Magnetic moments of Er2Ni3Ga5 (Ibam)

The starting structure is that of Y2Ru3Ge5 (Ibam), with Y replaced by Er, Ru replaced by Ni, and Ge replaced by Ga.

VASP relaxed the atoms and the lattice in PBE, with PBE PAW potentials (Ni_pv, Ga_d, Er_3), a 520 eV cutoff, Gaussian smearing of 0.1 eV and 5×5×5 k-points along the computed cell's own vectors. The spins are collinear and spin–orbit coupling is left out, so no moment has an orbital part. An atom's moment is the part within a sphere round it, so the atoms' moments needn't add up to the cell's.

Computing times, on virtual CPUs of a shared server
Method | k-points | Work | Runs | Total CPU time
PBE (VASP) | 5×5×5 | 1 cell of 20 atoms, relaxed | 5 | 10 h
A total includes any relaxation, mostly from another method's geometry, and further runs for band edges, spin states, other properties or references, whose cells and meshes can differ.

The 4f electrons of Er are frozen in the core, as in Er³⁺, so no computed moment includes theirs. By Hund's rules the free ion has 9 μB, from spin and orbit together, and a crystal's field can lower that. The PBE formation energy is against the pure elements, each relaxed by the same method, and has no fitted corrections. In a test on known compounds, such values lay typically 0.05 eV per atom from measured enthalpies, and over 0.18 in one case of ten. It doesn't show whether the crystal is stable against other compounds.

Property | Method and value
Net spin moment of the 20-atom cell, without the 4f electrons of Er | PBE gives 0.00 μB
Formation energy | PBE gives −0.599 eV/atom
Volume | PBE gives 16.45 Å³ per atom

In PBE the state given has no atom with a moment of 0.1 μB or more, and no gap or one of under 0.1 eV. Its spins started with sizes of 1.5 μB on Ni. The crystal was first relaxed from a start with parallel spins, and two other patterns of signs were then tried at that geometry. Both ended with much the same moments as the first. An order that wasn't tried may lie lower. The relaxation kept the symmetry of the atoms and their starting spins. Any distortions of under 0.02 Å were then averaged out.

The crystal is orthorhombic (Ibam). Its 20-atom cell in POSCAR format:
Er2Ni3Ga5
1.0
-4.8816 6.1523 2.738
4.8816 -6.1523 2.738
4.8816 6.1523 -2.738
Ni Ga Er
6 10 4
Direct
0.6462 0.9094 0.5556
0.8538 0.4094 0.2632
0.1462 0.5906 0.7368
0.3538 0.0906 0.4444
0.25 0.25 0
0.75 0.75 0
0.9569 0.75 0.2069
0.4131 0.3238 0.7369
0.0869 0.8238 0.9107
0.25 0.75 0.5
0.4569 0.25 0.2069
0.75 0.25 0.5
0.5869 0.6762 0.2631
0.5431 0.75 0.7931
0.9131 0.1762 0.0893
0.0431 0.25 0.7931
0.8544 0.7221 0.5765
0.6456 0.2221 0.8677
0.1456 0.2779 0.4235
0.3544 0.7779 0.1323

Spin moments in μB, without the 4f electrons of Er, in the same order of atoms:
PBE: 0.00 0.00 0.00 0.00 0.00 0.00 0.00 0.00 0.00 0.00 0.00 0.00 0.00 0.00 0.00 0.00 0.00 0.00 0.00 0.00